Magnetic moments of LuFe4C4 (P42/n)

The starting structure is that of GdIr4B4 (P42/n), with Ir replaced by Fe, Gd replaced by Lu, and B replaced by C.

Method
VASP relaxed the atoms and the lattice in PBE, with PBE PAW potentials (C, Fe_pv, Lu_3), a 520 eV cutoff, Gaussian smearing of 0.1 eV and 4×4×8 k-points along the computed cell's own vectors. The spins are collinear and spin–orbit coupling is left out, so no moment has an orbital part. An atom's moment is the part within a sphere round it, so the atoms' moments needn't add up to the cell's.

Computing times, on virtual CPUs of a shared Intel Xeon server
Method | k-points | Work | Runs | Total CPU time
PBE (VASP) | 4×4×8 | 1 cell of 18 atoms, relaxed | 5 | 1.8 h
A total includes any relaxation, mostly from another method's geometry, and further runs for band edges, spin states, other properties or references, whose cells and meshes can differ.

The PBE formation energy is against the pure elements, each relaxed by the same method, and has no fitted corrections. In a test on known compounds, such values lay typically 0.05 eV per atom from measured enthalpies, and over 0.18 in one case of ten.

Structure
The crystal is tetragonal, P42/n (No. 86, origin choice 1), with a = 6.910 Å, c = 3.583 Å. These and the sites are of the conventional cell, and the computed one has 18 atoms.

Element | Site | Position | Spin moment in PBE (μB)
C | 8g | 0.3369, 0.2197, 0.1220 | 0.00
Fe | 8g | 0.6043, 0.1607, 0.1280 | 0.00
Lu | 2a | 0, 0, 0 | 0.00

Results
Net spin moment of the 18-atom cell: PBE gives 0.00 μB
Formation energy: PBE gives 0.029 eV/atom
Volume: PBE gives 9.50 Å³ per atom

In PBE the state given has no atom with a moment of 0.1 μB or more, and no gap or one of under 0.1 eV. Its spins started with sizes of 3 μB on Fe. The crystal was first relaxed from a start with parallel spins, and two other patterns of signs were then tried at that geometry. Both ended with much the same moments as the first. An order that wasn't tried may lie lower. The relaxation kept the symmetry of the atoms and their starting spins. Any distortions of under 0.02 Å were then averaged out.

As the formation energy is positive, the crystal is unstable against its elements in this method.